Relaxed structures: YAlSi

One point defect at a time was put into YAlSi: Si-on-Al antisite; Y vacancy. The perfect cell has 54 atoms. Its lattice was held, and the atoms relaxed.

YAlSi (P31m), relaxed in r2SCAN+rVV10:
{"group": "P31m", "cell": {"a": 6.991, "c": 4.114}, "sites": [["Al", "3c", 0, 0.2536, 0.5002], ["Si", "1a", 0, 0, 0.0012], ["Si", "2b", "1/3", "2/3", 0.4993], ["Y", "3c", 0, 0.6093, 0.9998]]}

A neutral Si-on-Al antisite in YAlSi (P31m), 54-atom cell, relaxed in r2SCAN:
54
Lattice="3.5028 6.0671 8.2513 -7.0057 0 8.2513 3.5028 -6.0671 8.2513" pbc="T T T"
Y 1.353 -2.344 4.137
Y -2.755 -0.019 4.125
Si -0.026 0.045 4.123
Y 1.394 2.377 4.125
Al 2.611 -4.522 6.199
Al -0.903 -1.552 6.2
Al -5.224 -0.011 6.199
Al 1.795 0.006 6.2
Al -0.881 1.527 6.18
Al 2.622 4.519 6.199
Y -2.745 -0.01 8.247
Si -0.005 0.009 8.241
Y 1.381 2.372 8.247
Si 3.492 -6.049 8.252
Y 1.364 -2.363 8.263
Al 2.611 -4.523 10.307
Si -0.029 -4.057 10.313
Si -3.536 -1.957 10.326
Si 3.528 -2.003 10.313
Al -0.898 -1.547 10.312
Al -5.247 0.022 10.318
Al 1.788 0.004 10.312
Al -0.873 1.512 10.318
Si -3.506 2.025 10.307
Si 3.462 2.084 10.326
Si -0.001 4.049 10.307
Al 2.605 4.555 10.318
Y -2.219 -3.715 12.333
Y 1.384 -2.397 12.347
Y 4.327 0.064 12.333
Y -2.729 0.001 12.376
Si 0.02 -0.035 12.396
Y 1.364 2.364 12.376
Y -2.107 3.649 12.375
Si -0.001 -4.053 14.416
Si 3.511 -2.025 14.416
Al -0.895 -1.575 14.411
Al 1.812 -0.013 14.411
Al -0.874 1.514 14.435
Si -3.503 -2.014 14.458
Si -3.479 2.016 14.451
Si 3.496 2.026 14.458
Si -0.006 4.021 14.451
Si 0.063 -0.109 16.396
Y -2.128 -3.69 16.501
Y 1.403 -2.43 16.481
Y 4.259 -0.002 16.501
Y -2.138 3.703 16.531
Y -2.671 0.059 16.558
Y 1.284 2.343 16.558
Al -0.857 -1.542 18.561
Al 1.764 -0.029 18.561
Si -1.008 1.746 18.578
Si 0.053 -0.092 20.71

A neutral Si-on-Al antisite in YAlSi (P31m), 54-atom cell, relaxed in PBEsol:
54
Lattice="3.4863 6.0385 8.1278 -6.9726 0 8.1278 3.4863 -6.0385 8.1278" pbc="T T T"
Y 1.357 -2.35 4.071
Y -2.736 -0.012 4.064
Si -0.013 0.023 4.067
Y 1.378 2.364 4.064
Al 2.594 -4.493 6.103
Al -0.901 -1.554 6.105
Al -5.186 -0.008 6.1
Al 1.796 0.003 6.105
Al -0.889 1.539 6.09
Al 2.6 4.487 6.1
Si 3.482 -6.031 8.128
Y 1.36 -2.356 8.137
Y -2.733 -0.006 8.124
Si -0.003 0.006 8.118
Y 1.372 2.363 8.124
Al 2.593 -4.491 10.157
Si -0.022 -4.034 10.16
Si -3.511 -1.969 10.167
Si 3.504 -1.998 10.16
Al -0.899 -1.549 10.157
Al -5.206 0.014 10.164
Al 1.791 0.004 10.157
Al -0.882 1.528 10.16
Si -3.487 2.014 10.156
Si 3.461 2.056 10.167
Si -0.001 4.027 10.156
Al 2.591 4.515 10.164
Y -2.189 -3.691 12.154
Y 1.371 -2.375 12.171
Y -2.722 -0.003 12.192
Si 0.01 -0.018 12.201
Y 4.291 0.05 12.154
Y 1.363 2.356 12.192
Y -2.106 3.647 12.192
Si -0.002 -4.031 14.206
Si -3.486 -2.008 14.239
Si 3.492 -2.014 14.206
Al -0.897 -1.57 14.205
Al 1.808 -0.008 14.205
Al -0.882 1.527 14.221
Si -3.469 2.008 14.231
Si 3.482 2.015 14.239
Si -0.005 4.008 14.231
Y 1.384 -2.397 16.24
Si 0.04 -0.069 16.189
Y -2.119 -3.676 16.255
Y -2.676 0.045 16.299
Y 4.243 -0.003 16.255
Y 1.299 2.34 16.299
Y -2.122 3.675 16.277
Al -0.87 -1.546 18.285
Al 1.773 -0.02 18.285
Si -0.971 1.682 18.296
Si 0.034 -0.059 20.372

A neutral Si-on-Al antisite in YAlSi (P31m), 54-atom cell, relaxed in r2SCAN+rVV10:
54
Lattice="3.4956 6.0546 8.2286 -6.9912 0 8.2286 3.4956 -6.0546 8.2286" pbc="T T T"
Y 1.353 -2.343 4.125
Y -2.749 -0.018 4.115
Si -0.023 0.04 4.112
Y 1.39 2.372 4.115
Al 2.606 -4.514 6.181
Al -0.9 -1.549 6.182
Al -5.212 -0.01 6.18
Al 1.791 0.005 6.182
Al -0.881 1.527 6.165
Al 2.615 4.509 6.18
Si 3.487 -6.039 8.229
Y 1.363 -2.361 8.239
Y -2.739 -0.008 8.224
Si -0.004 0.007 8.217
Y 1.377 2.368 8.224
Al 2.606 -4.514 10.28
Si -0.028 -4.048 10.286
Si -3.525 -1.958 10.296
Si 3.52 -2 10.286
Al -0.896 -1.544 10.283
Al -5.234 0.02 10.29
Al 1.785 0.004 10.283
Al -0.874 1.513 10.289
Si -3.498 2.021 10.28
Si 3.458 2.074 10.296
Si -0.001 4.04 10.28
Al 2.6 4.543 10.29
Y -2.208 -3.705 12.302
Y 1.38 -2.391 12.316
Y -2.726 0.001 12.343
Y 4.313 0.06 12.302
Y 1.362 2.361 12.343
Y -2.105 3.646 12.342
Si 0.018 -0.031 12.355
Si -0.001 -4.043 14.379
Si -3.496 -2.011 14.417
Si 3.502 -2.021 14.379
Al -0.893 -1.57 14.374
Al 1.806 -0.012 14.374
Al -0.874 1.514 14.395
Si -3.473 2.013 14.412
Si 3.49 2.022 14.417
Si -0.006 4.014 14.412
Y 1.396 -2.419 16.438
Si 0.057 -0.098 16.359
Y -2.123 -3.683 16.456
Y 4.251 -0.003 16.456
Y -2.672 0.054 16.508
Y 1.289 2.341 16.508
Y -2.132 3.693 16.484
Al -0.859 -1.539 18.511
Al 1.762 -0.026 18.511
Si -0.996 1.725 18.525
Si 0.048 -0.084 20.648

A neutral Y vacancy in YAlSi (P31m), 54-atom cell, relaxed in r2SCAN:
53
Lattice="3.5028 6.0671 8.2513 -7.0057 0 8.2513 3.5028 -6.0671 8.2513" pbc="T T T"
Si 0.187 -0.324 4.104
Y -2.617 0.021 4.13
Y 1.29 2.277 4.13
Al 2.601 -4.506 6.191
Al -0.826 -1.558 6.186
Al 1.763 -0.064 6.186
Al -5.22 0.016 6.185
Al -0.891 1.542 6.202
Al 2.597 4.529 6.185
Si 0.014 -0.025 8.195
Y 1.379 -2.388 8.277
Y -2.732 0.02 8.26
Y 1.349 2.376 8.26
Al 2.627 -4.551 10.306
Si 0.007 -4.038 10.322
Si -3.493 -2.013 10.315
Si 3.493 -2.026 10.322
Al -0.887 -1.514 10.293
Al -5.24 -0.061 10.288
Al 1.755 0.011 10.293
Al -0.899 1.557 10.311
Si -3.531 2.039 10.335
Si 3.49 2.018 10.315
Si 0 4.078 10.335
Al 2.673 4.507 10.288
Y -2.115 -3.667 12.378
Y 1.362 -2.358 12.384
Y -2.788 -0.016 12.368
Si -0.014 0.025 12.39
Y 4.234 -0.002 12.378
Y 1.408 2.406 12.368
Y -2.156 3.734 12.383
Si -3.492 -2.017 14.428
Al -0.888 1.537 14.44
Si -3.53 2.028 14.421
Si 3.493 2.016 14.428
Si 0.009 4.072 14.421
Si -0.001 -4.03 14.451
Si 3.49 -2.014 14.451
Al -0.898 -1.511 14.472
Al 1.758 0.022 14.472
Y -2.124 3.679 16.449
Y -2.148 -3.688 16.499
Y 1.351 -2.34 16.532
Y -2.768 -0.004 16.502
Si -0.028 0.048 16.548
Y 4.268 0.016 16.499
Y 1.387 2.395 16.502
Si -3.494 6.052 16.492
Al -0.912 -1.54 18.577
Al 1.789 0.02 18.577
Al -0.913 1.581 18.572
Si -0.039 0.067 20.623

A neutral Y vacancy in YAlSi (P31m), 54-atom cell, relaxed in PBEsol:
53
Lattice="3.4863 6.0385 8.1278 -6.9726 0 8.1278 3.4863 -6.0385 8.1278" pbc="T T T"
Si 0.174 -0.301 4.047
Y -2.616 0.013 4.069
Y 1.297 2.272 4.069
Al 2.578 -4.465 6.091
Al -0.84 -1.564 6.098
Al 1.774 -0.055 6.098
Al -5.182 0.015 6.09
Al -0.887 1.537 6.102
Al 2.578 4.496 6.09
Y -2.725 0.016 8.137
Si 0.011 -0.019 8.083
Y 1.349 2.368 8.137
Y 1.371 -2.374 8.15
Al -0.891 -1.525 10.14
Al -5.197 -0.052 10.134
Al 1.766 0.009 10.14
Al 2.643 4.475 10.134
Al 2.61 -4.521 10.156
Si 0.011 -4.02 10.166
Si -3.479 -2.003 10.171
Si 3.476 -2.02 10.166
Al -0.901 1.561 10.155
Si -3.514 2.028 10.176
Si 3.474 2.012 10.171
Si 0 4.057 10.176
Y -2.1 -3.654 12.193
Y 1.359 -2.353 12.198
Y -2.765 -0.005 12.185
Si -0.01 0.017 12.2
Y 4.215 -0.008 12.193
Y 1.387 2.392 12.185
Y -2.143 3.713 12.197
Si 0.004 -4.013 14.233
Si -3.479 -2.006 14.203
Si 3.473 -2.01 14.233
Al -0.893 1.547 14.226
Si -3.511 2.019 14.209
Si 3.477 2.01 14.203
Si 0.007 4.05 14.209
Al -0.9 -1.519 14.254
Al 1.766 0.02 14.254
Y -2.137 -3.667 16.247
Y 4.244 0.017 16.247
Y -2.116 3.665 16.208
Si -3.48 6.028 16.246
Y 1.348 -2.334 16.281
Y -2.753 0 16.257
Si -0.023 0.04 16.295
Y 1.376 2.384 16.257
Al -0.914 -1.543 18.299
Al 1.794 0.019 18.299
Al -0.918 1.589 18.301
Si -0.034 0.059 20.315

A neutral Y vacancy in YAlSi (P31m), 54-atom cell, relaxed in r2SCAN+rVV10:
53
Lattice="3.4956 6.0546 8.2286 -6.9912 0 8.2286 3.4956 -6.0546 8.2286" pbc="T T T"
Si 0.19 -0.33 4.092
Y -2.612 0.022 4.12
Y 1.286 2.273 4.12
Al 2.595 -4.495 6.172
Al -0.827 -1.555 6.173
Al 1.76 -0.061 6.173
Al -5.208 0.016 6.168
Al -0.889 1.54 6.186
Al 2.59 4.518 6.168
Y -2.728 0.021 8.238
Si 0.014 -0.025 8.172
Y 1.346 2.373 8.238
Y 1.376 -2.384 8.254
Al 2.622 -4.542 10.28
Si 0.009 -4.03 10.294
Si -3.488 -2.009 10.287
Si 3.486 -2.023 10.294
Al -0.885 -1.513 10.265
Al -5.228 -0.059 10.256
Al 1.753 0.01 10.265
Al -0.898 1.556 10.283
Si -3.526 2.035 10.307
Si 3.484 2.016 10.287
Si 0 4.071 10.307
Al 2.665 4.498 10.256
Y -2.11 -3.66 12.344
Y -2.785 -0.018 12.333
Y 4.224 -0.003 12.344
Y 1.408 2.403 12.333
Y -2.15 3.724 12.349
Y 1.359 -2.355 12.351
Si -0.014 0.024 12.356
Si 0 -4.021 14.412
Si -3.487 -2.013 14.386
Si 3.482 -2.011 14.412
Al -0.897 -1.508 14.432
Al 1.755 0.023 14.432
Al -0.887 1.536 14.4
Si -3.525 2.023 14.381
Si 3.487 2.013 14.386
Si 0.011 4.064 14.381
Y -2.118 3.668 16.401
Si -3.486 6.038 16.446
Y -2.144 -3.679 16.454
Y 1.348 -2.334 16.488
Y -2.764 -0.004 16.457
Si -0.028 0.049 16.503
Y 4.258 0.017 16.454
Y 1.386 2.391 16.457
Al -0.911 -1.538 18.527
Al 1.787 0.02 18.527
Al -0.912 1.58 18.524
Si -0.037 0.064 20.566
